Relaxed structures: Ag2SnGeBr6

One point defect at a time was put into Ag2SnGeBr6: Ge vacancy; H interstitial. The perfect cell has 40 atoms. Its lattice was held, and the atoms relaxed.

Ag2SnGeBr6 (R3), relaxed in PBEsol (our DFT code):
{"group": "R3", "cell": {"a": 7.156, "c": 19.495}, "sites": [["Ag", "3a", 0, 0, 0.0031], ["Ag", "3a", 0, 0, 0.4935], ["Br", "9b", 0.0038, 0.3185, 0.0953], ["Br", "9b", 0.0213, 0.6411, 0.2646], ["Ge", "3a", 0, 0, 0.6806], ["Sn", "3a", 0, 0, 0.1864]]}

Ag2SnGeBr6 (R3), relaxed in BLYP (SIESTA):
{"group": "R3", "cell": {"a": 7.549, "c": 19.835}, "sites": [["Ag", "3a", 0, 0, 0.4818], ["Ag", "3a", 0, 0, 0.997], ["Br", "9b", 0.0227, 0.718, 0.5986], ["Br", "9b", 0.0254, 0.3587, 0.764], ["Ge", "3a", 0, 0, 0.6839], ["Sn", "3a", 0, 0, 0.193]]}

A neutral Ge vacancy in Ag2SnGeBr6 (R3), 40-atom cell, relaxed in PBEsol (our DFT code) (doubtful: a reported test of magnetic order or of stability may not show what is said of it):
39
Lattice="0 -8.2629 -6.4984 -7.1559 -4.1315 6.4984 -7.1559 4.1315 -6.4984" pbc="T T T"
Ag -7.198 -0.106 -9.731
Ag -3.632 -6.012 -9.641
Br -8.602 -2.185 -8.528
Br -8.045 -6.324 -8.207
Br -4.673 -4.028 -8.178
Ag -10.551 -6.068 -7.364
Ag -6.996 -7.967 -6.517
Ag -10.479 -1.822 -6.299
Ag -3.969 -2.23 -6.19
Br -9.809 -4.263 -5.488
Br -6.517 -2.221 -5.494
Br -9.446 -8.682 -5.284
Br -2.449 -8.127 -5.214
Br -5.607 2.131 -5.168
Br -13.294 -6.148 -5.148
Br -5.775 -5.943 -5.01
Br -2.346 -4.161 -5.031
Br -9.737 0.294 -4.953
Ag -7.562 -4.205 -3.896
Sn -7.253 -0.137 -3.661
Sn -10.892 -6.346 -3.573
Sn -3.552 -6.076 -3.581
Br -4.823 -8.175 -2.15
Br -8.31 -2.276 -2.126
Br -8.297 -10.502 -2.017
Br -8.183 -6.215 -1.988
Br -11.959 -4.337 -1.934
Br -0.929 -1.928 -1.927
Br -4.612 -0.044 -1.947
Br -4.564 -4.367 -1.837
Br -11.901 0.079 -1.703
Ge -7.008 -8.067 -0.655
Ge -10.691 -2.088 -0.385
Ge -3.561 -1.744 -0.262
Ag -14.241 -0.043 -0.06
Br -5.773 -1.806 1.017
Br -6.007 -6.503 1.139
Br -9.676 -4.277 1.205
Sn -7.221 -4.128 2.731

A neutral Ge vacancy in Ag2SnGeBr6 (R3), 40-atom cell, relaxed in r2SCAN (our DFT code):
39
Lattice="0 -8.5567 -6.8224 -7.4103 -4.2784 6.8224 -7.4103 4.2784 -6.8224" pbc="T T T"
Ag -7.376 -0.246 -9.996
Br -9.262 -2.142 -9.012
Br -8.263 -6.708 -8.692
Br -4.87 -4.312 -8.664
Ag -10.648 -6.01 -7.714
Ag -4.279 -2.45 -6.485
Ag -10.45 -2.14 -6.428
Br -6.891 -2.384 -5.824
Br -10.005 -4.598 -5.546
Br -5.977 2.584 -5.547
Br -9.822 -9.246 -5.443
Br -5.917 -6.364 -5.395
Br -2.582 -4.434 -5.365
Br -2.626 -8.255 -5.328
Br -9.963 0.16 -5.235
Br -13.796 -6.201 -5.077
Ag -7.56 -4.384 -3.991
Sn -7.556 -0.242 -4.004
Sn -3.861 -6.146 -3.872
Sn -11.4 -6.667 -3.648
Ag -10.99 -10.55 -3.151
Br -4.932 -8.358 -2.373
Br -4.984 -4.384 -2.385
Br -8.52 -2.18 -2.33
Br -0.768 -2.159 -2.275
Br -8.48 -11.212 -2.098
Br -8.362 -6.428 -2.073
Br -12.247 -4.779 -1.888
Br -4.759 0.097 -1.841
Br -12.175 0.393 -1.491
Ge -7.03 -8.115 -0.805
Ge -11.41 -1.752 -0.328
Ag -7.574 -0.167 -0.33
Ge -3.723 -1.451 -0.195
Ag -7.412 -12.483 0.085
Br -5.935 -6.563 0.791
Br -5.866 -1.806 0.995
Br -10.258 -4.628 1.603
Sn -7.787 -4.477 2.717

A neutral Ge vacancy in Ag2SnGeBr6 (R3), 40-atom cell, relaxed in BLYP (SIESTA):
39
Lattice="0 -8.7167 -6.6117 -7.5489 -4.3584 6.6117 -7.5489 4.3584 -6.6117" pbc="T T T"
Ag -7.634 -0.17 -9.588
Ag -3.685 -6.321 -9.325
Br -9.102 -2.36 -8.639
Br -8.38 -6.715 -8.382
Br -5.05 -4.184 -8.385
Ag -10.998 -6.312 -7.797
Ag -14.991 -8.743 -6.556
Ag -7.454 -8.449 -6.502
Ag -11.101 -1.999 -6.327
Ag -4.212 -2.449 -6.234
Br -6.892 -2.336 -5.67
Br -10.291 -4.568 -5.621
Br -9.975 -9.185 -5.26
Br -2.547 -8.719 -5.32
Br -14.107 -6.391 -5.197
Br -6.1 -6.222 -5.204
Br -2.454 -4.363 -5.152
Br -5.856 2.313 -5.242
Br -10.303 0.277 -5.054
Ag -7.869 -4.395 -3.972
Sn -7.696 -0.134 -3.834
Sn -11.584 -6.616 -3.715
Sn -3.75 -6.395 -3.7
Br -5.14 -8.666 -2.237
Br -8.668 -2.344 -2.228
Br -8.658 -6.54 -2.109
Br -8.593 -11.135 -2.047
Br -12.584 -4.549 -1.953
Br -0.953 -2.004 -1.969
Br -4.916 -0.03 -2.006
Br -4.843 -4.654 -1.865
Br -12.501 0.123 -1.692
Ge -7.415 -8.461 -0.744
Ge -11.346 -2.015 -0.38
Ge -3.809 -1.834 -0.323
Br -6.073 -1.921 1.069
Br -6.334 -6.886 1.16
Br -10.249 -4.583 1.219
Sn -7.74 -4.454 2.589

A neutral H interstitial in Ag2SnGeBr6 (R3), 40-atom cell, relaxed in PBEsol (our DFT code):
{"group": "R3", "cell": {"a": 14.312, "c": 19.495}, "sites": [["Ag", "3a", 0, 0, 0.5223], ["Ag", "3a", 0, 0, 0.9083], ["Ag", "9b", 0.1632, 0.828, 0.8369], ["Ag", "9b", 0.1692, 0.8251, 0.3191], ["Br", "9b", 0.0049, 0.8222, 0.9295], ["Br", "9b", 0.0091, 0.1646, 0.4392], ["Br", "9b", 0.0132, 0.3376, 0.9258], ["Br", "9b", 0.0187, 0.6834, 0.4352], ["Br", "9b", 0.022, 0.8519, 0.605], ["Br", "9b", 0.1421, 0.4632, 0.4219], ["Br", "9b", 0.1584, 0.018, 0.0982], ["Br", "9b", 0.1641, 0.6719, 0.9369], ["Ge", "3a", 0, 0, 0.1736], ["Ge", "9b", 0.0115, 0.501, 0.1839], ["H", "3a", 0, 0, 0.8181], ["Sn", "3a", 0, 0, 0.7218], ["Sn", "9b", 0.1674, 0.3364, 0.0245]]}

A neutral H interstitial in Ag2SnGeBr6 (R3), 40-atom cell, relaxed in BLYP (SIESTA):
{"group": "R3", "cell": {"a": 15.098, "c": 19.835}, "sites": [["Ag", "3a", 0, 0, 0.5146], ["Ag", "3a", 0, 0, 0.9211], ["Ag", "9b", 0.1669, 0.8311, 0.3185], ["Ag", "9b", 0.167, 0.3354, 0.8343], ["Br", "9b", 0.0081, 0.8425, 0.5948], ["Br", "9b", 0.0095, 0.824, 0.9345], ["Br", "9b", 0.017, 0.3372, 0.9294], ["Br", "9b", 0.0238, 0.1733, 0.434], ["Br", "9b", 0.0266, 0.6809, 0.4325], ["Br", "9b", 0.1441, 0.469, 0.4219], ["Br", "9b", 0.155, 0.0155, 0.0966], ["Br", "9b", 0.1642, 0.6785, 0.9335], ["Ge", "3a", 0, 0, 0.1743], ["Ge", "9b", 0.0122, 0.5108, 0.1869], ["H", "3a", 0, 0, 0.8302], ["Sn", "3a", 0, 0, 0.7341], ["Sn", "9b", 0.1665, 0.337, 0.029]]}
